Relaxed structures: Sn2S3Se

Biaxial strain was applied to Sn2S3Se in the (100) plane. Positive strain is tensile. Indices refer to the conventional cell of the ordered crystal (Cm). On the hexagonal axes of the simpler crystal in which S and Se aren't told apart, (100) is of the type {0001}. The atoms and the rest of the lattice relaxed, so that the only stress is the imposed one.

Sn2S3Se (Cm), relaxed in PBE+D3(BJ) (VASP):
{"group": "Cm", "cell": {"a": 24.393, "b": 3.712, "c": 6.418, "beta": 105.21}, "sites": [["S", "2a", 0.1249, 0.5, 0.9595], ["S", "2a", 0.2503, 0.5, 0.7527], ["S", "2a", 0.2505, 0, 0.2495], ["S", "2a", 0.3747, 0.5, 0.5432], ["S", "2a", 0.3752, 0, 0.0405], ["S", "2a", 0.4996, 0.5, 0.9976], ["Se", "2a", 0.1313, 0, 0.463], ["Se", "2a", 0.4932, 0, 0.4937], ["Sn", "2a", 0.0617, 0.5, 0.2245], ["Sn", "2a", 0.063, 0, 0.7326], ["Sn", "2a", 0.3123, 0, 0.6461], ["Sn", "2a", 0.3133, 0.5, 0.147]]}

Sn2S3Se (Cm), -1.2% biaxial strain in the (100) plane, relaxed in PBE+D3(BJ) (VASP):
12
Lattice="0.0001 -3.667 -0.0001 -6.3429 -0.0002 0.0012 3.1631 1.8326 -11.8839" pbc="T T T"
Sn 1.066 -1.835 -10.384
Sn -2.144 -0.001 -10.418
S 2.118 -0.001 -8.913
Se -1.076 -1.835 -8.762
S -3.183 -1.834 -5.93
S 0.011 0 -5.937
Sn -1.058 -1.834 -4.463
Sn -4.229 0 -4.438
S -5.296 -1.834 -2.965
S -2.104 0 -2.977
Se -3.166 -1.834 -0.16
S -0.015 0 -0.009

Sn2S3Se (Cm), +1.2% biaxial strain in the (100) plane, relaxed in PBE+D3(BJ) (VASP):
12
Lattice="0.0001 -3.7561 -0.0001 -6.497 -0.0002 -0.0001 3.2375 1.877 -11.6447" pbc="T T T"
Sn 1.095 -1.879 -10.182
Sn -2.204 -0.001 -10.206
S 2.163 -0.001 -8.736
Se -1.1 -1.879 -8.587
S -3.259 -1.879 -5.809
S 0.011 -0.001 -5.814
Sn -1.083 -1.879 -4.369
Sn -4.332 -0.001 -4.349
S -5.425 -1.879 -2.906
S -2.157 -0.001 -2.916
Se -3.248 -1.878 -0.162
S -0.012 0 -0.011

Sn2S3Se (Cm), +2.4% biaxial strain in the (100) plane, relaxed in PBE+D3(BJ) (VASP):
12
Lattice="0.0001 -3.8006 0.0001 -6.574 -0.0002 -0.0005 3.2753 1.8998 -11.5111" pbc="T T T"
Sn 1.109 -1.901 -10.07
Sn -2.233 0 -10.086
S 2.186 0 -8.636
Se -1.112 -1.9 -8.487
S -3.297 -1.901 -5.742
S 0.01 0 -5.747
Sn -1.096 -1.901 -4.315
Sn -4.383 -0.001 -4.3
S -5.488 -1.901 -2.872
S -2.183 0 -2.881
Se -3.289 -1.9 -0.165
S -0.011 0 -0.013

Sn2S3Se (Cm), +2.4% biaxial strain in the (100) plane, other dimensions held, relaxed in PBE+D3(BJ) (VASP):
12
Lattice="0.0001 -3.8006 -0.0002 -6.574 -0.0002 0.0007 3.2774 1.8991 -11.7686" pbc="T T T"
S 3.268 -1.901 -11.751
Sn 1.111 -1.902 -10.296
Sn -2.23 -0.001 -10.31
S 2.188 -0.001 -8.859
Se -1.109 -1.901 -8.705
S -3.295 -1.901 -5.842
S 0.008 0 -5.846
Sn -1.096 -1.901 -4.411
Sn -4.383 -0.001 -4.397
S -5.486 -1.901 -2.965
S -2.185 -0.001 -2.973
Se -3.289 -1.9 -0.137
